Orthorhombic Ti3ZrC3 from first principles

This crystal was modelled from Ti3VC3 (Cmcm) by replacing V by Zr.

How was it computed?
We optimised the atoms and lattice with plane-wave r2SCAN in our DFT code, keeping the symmetry. For comparison we relaxed it with the hybrid HSE06 (our DFT code) and PBEsol (our DFT code).

Computing times, on virtual CPUs of a shared AMD EPYC server
Method | k-points | One run
r2SCAN (our DFT code) | 5×5×7 | 52 s on 1 CPU
PBEsol (our DFT code) | 5×5×7 | 31 s on 1 CPU
revTPSS (VASP) | 5×5×7 | not given
HISS (our DFT code) | 5×5×7 | 74 s on 6 CPUs
HSE06 (our DFT code) | 5×5×7 | 69 s on 6 CPUs
One run is the wall time to compute the 14-atom cell from scratch, at fixed geometry with those k-points, plus any analysis of its bands, orbitals and charges, which differs between methods.

The formation energy's elemental references include diamond-cubic C. HSE06 tends to make a metal's bands too wide and its moments too large, so a GGA is often nearer to measurement. The density of states is a broadened average over interpolated bands, and can be 20% or more from the value at the Fermi level itself.

Where are the atoms?
The crystal is orthorhombic (Cmcm). Its primitive cell in POSCAR format:
Ti3ZrC3
1.0
4.4958 -4.416 0
4.4958 4.416 0
0 0 4.3234
C Ti Zr
6 6 2
Direct
0.1233 0.8767 0.75
0.8767 0.1233 0.25
0.6294 0.881 0.75
0.3706 0.119 0.25
0.881 0.6294 0.25
0.119 0.3706 0.75
0.8851 0.1149 0.75
0.1149 0.8851 0.25
0.8905 0.6416 0.75
0.1095 0.3584 0.25
0.6416 0.8905 0.25
0.3584 0.1095 0.75
0.3718 0.6282 0.75
0.6282 0.3718 0.25

What is known of its stability?
At 0 K, PBEsol finds no imaginary vibration at the zone centre.

What does the calculation predict?
Property | Method and value
Formation energy (eV/atom) | r2SCAN gives −0.912, HSE06 gives −0.897, PBEsol gives −0.818
Volume per atom (Å³) | r2SCAN gives 12.26, HSE06 gives 12.08, PBEsol gives 11.96
Bulk modulus (GPa) | r2SCAN gives 204, PBEsol gives 207
Density of states within 0.4 eV of E_F (states/eV per atom) | r2SCAN gives 0.41, HSE06 gives 0.32, PBEsol gives 0.44
Shear modulus (GPa) | r2SCAN gives 137, PBEsol gives 136

It has no band gap in r2SCAN, and the states at the Fermi level are mainly Ti d and Zr d. It has none in HISS or HSE06 either.